Relaxed structures: TaSn2PtSe8

In TaSn2PtSe8, every Se atom was replaced by S or Te. Each began in the structure of TaSn2PtSe8, and the atoms and the lattice relaxed within its symmetry.

TaSn2PtSe8 (P3m1), relaxed in r2SCAN+rVV10 (VASP):
{"group": "P3m1", "cell": {"a": 3.721, "c": 24.269}, "sites": [["Pt", "1a", 0, 0, 0.7467], ["Se", "1b", "1/3", "2/3", 0.0574], ["Se", "1b", "1/3", "2/3", 0.3203], ["Se", "1b", "1/3", "2/3", 0.5719], ["Se", "1b", "1/3", "2/3", 0.8006], ["Se", "1c", "2/3", "1/3", 0.1873], ["Se", "1c", "2/3", "1/3", 0.4453], ["Se", "1c", "2/3", "1/3", 0.6929], ["Se", "1c", "2/3", "1/3", 0.9243], ["Sn", "1a", 0, 0, 0.2538], ["Sn", "1a", 0, 0, 0.9909], ["Ta", "1a", 0, 0, 0.5086]]}

TaSn2PtSe8 (P3m1), relaxed in rev-vdW-DF2 (VASP):
{"group": "P3m1", "cell": {"a": 3.741, "c": 23.778}, "sites": [["Pt", "1a", 0, 0, 0.7475], ["Se", "1b", "1/3", "2/3", 0.0582], ["Se", "1b", "1/3", "2/3", 0.3226], ["Se", "1b", "1/3", "2/3", 0.5748], ["Se", "1b", "1/3", "2/3", 0.8028], ["Se", "1c", "2/3", "1/3", 0.1845], ["Se", "1c", "2/3", "1/3", 0.4446], ["Se", "1c", "2/3", "1/3", 0.6923], ["Se", "1c", "2/3", "1/3", 0.9199], ["Sn", "1a", 0, 0, 0.2535], ["Sn", "1a", 0, 0, 0.9893], ["Ta", "1a", 0, 0, 0.5097]]}

TaSn2PtS8 (P3m1), relaxed in rev-vdW-DF2 (VASP):
{"group": "P3m1", "cell": {"a": 3.573, "c": 22.778}, "sites": [["Pt", "1a", 0, 0, 0.746], ["S", "1b", "1/3", "2/3", 0.0571], ["S", "1b", "1/3", "2/3", 0.3214], ["S", "1b", "1/3", "2/3", 0.5726], ["S", "1b", "1/3", "2/3", 0.8], ["S", "1c", "2/3", "1/3", 0.1876], ["S", "1c", "2/3", "1/3", 0.4458], ["S", "1c", "2/3", "1/3", 0.6921], ["S", "1c", "2/3", "1/3", 0.9234], ["Sn", "1a", 0, 0, 0.2545], ["Sn", "1a", 0, 0, 0.9903], ["Ta", "1a", 0, 0, 0.5092]]}

TaSn2PtS8 (P3m1), held on the lattice of TaSn2PtSe8, relaxed in r2SCAN+rVV10 (VASP):
{"group": "P3m1", "cell": {"a": 3.721, "c": 24.272}, "sites": [["Pt", "1a", 0, 0, 0.7414], ["S", "1b", "1/3", "2/3", 0.0323], ["S", "1b", "1/3", "2/3", 0.33], ["S", "1b", "1/3", "2/3", 0.5721], ["S", "1b", "1/3", "2/3", 0.7886], ["S", "1c", "2/3", "1/3", 0.2105], ["S", "1c", "2/3", "1/3", 0.4594], ["S", "1c", "2/3", "1/3", 0.6942], ["S", "1c", "2/3", "1/3", 0.9128], ["Sn", "1a", 0, 0, 0.2702], ["Sn", "1a", 0, 0, 0.9726], ["Ta", "1a", 0, 0, 0.5158]]}

TaSn2PtS8 (P3m1), held on the lattice of TaSn2PtSe8, relaxed in rev-vdW-DF2 (VASP):
{"group": "P3m1", "cell": {"a": 3.741, "c": 23.782}, "sites": [["Pt", "1a", 0, 0, 0.7422], ["S", "1b", "1/3", "2/3", 0.034], ["S", "1b", "1/3", "2/3", 0.3314], ["S", "1b", "1/3", "2/3", 0.5738], ["S", "1b", "1/3", "2/3", 0.7904], ["S", "1c", "2/3", "1/3", 0.2076], ["S", "1c", "2/3", "1/3", 0.4585], ["S", "1c", "2/3", "1/3", 0.6941], ["S", "1c", "2/3", "1/3", 0.9102], ["Sn", "1a", 0, 0, 0.2695], ["Sn", "1a", 0, 0, 0.9722], ["Ta", "1a", 0, 0, 0.5161]]}
